Relaxed structures: Pd3P2S8

One point defect at a time was put into Pd3P2S8: P vacancy; S-on-Pd antisite. The perfect cell has 26 atoms. Its lattice was held, and the atoms relaxed.

A neutral P vacancy in Pd3P2S8 (P-3m1), 26-atom cell, spin-polarized, relaxed in PBE+D3(BJ) (GPAW):
{"group": "P3m1", "cell": {"a": 6.793, "c": 14.525}, "sites": [["P", "1a", 0, 0, 0.8277], ["P", "1c", "2/3", "1/3", 0.1662], ["P", "1c", "2/3", "1/3", 0.6604], ["Pd", "3d", 0.3313, 0.1656, 0.4929], ["Pd", "3d", 0.3323, 0.1662, 0.9981], ["S", "1a", 0, 0, 0.3056], ["S", "1a", 0, 0, 0.6959], ["S", "1c", "2/3", "1/3", 0.2985], ["S", "1c", "2/3", "1/3", 0.7934], ["S", "3d", 0.1525, 0.3051, 0.3974], ["S", "3d", 0.1561, 0.3123, 0.9032], ["S", "3d", 0.509, 0.0179, 0.5885], ["S", "3d", 0.5097, 0.0194, 0.0934]]}

A neutral S-on-Pd antisite in Pd3P2S8 (P-3m1), 26-atom cell, relaxed in PBE+D3(BJ) (GPAW):
{"group": "C2/m", "cell": {"a": 11.766, "b": 6.793, "c": 14.525, "beta": 90.0}, "sites": [["P", "4i", 0.1619, 0.5, 0.1671], ["P", "4i", 0.166, 0.5, 0.6692], ["Pd", "2d", 0, 0.5, 0.5], ["Pd", "4e", 0.25, 0.25, 0], ["Pd", "4f", 0.25, 0.25, 0.5], ["S", "2b", 0, 0.5, 0], ["S", "4i", 0.1593, 0.5, 0.2996], ["S", "4i", 0.1647, 0.5, 0.8017], ["S", "4i", 0.1772, 0, 0.4046], ["S", "4i", 0.1799, 0, 0.9036], ["S", "8j", 0.0885, 0.2648, 0.5949], ["S", "8j", 0.0896, 0.2561, 0.0949]]}
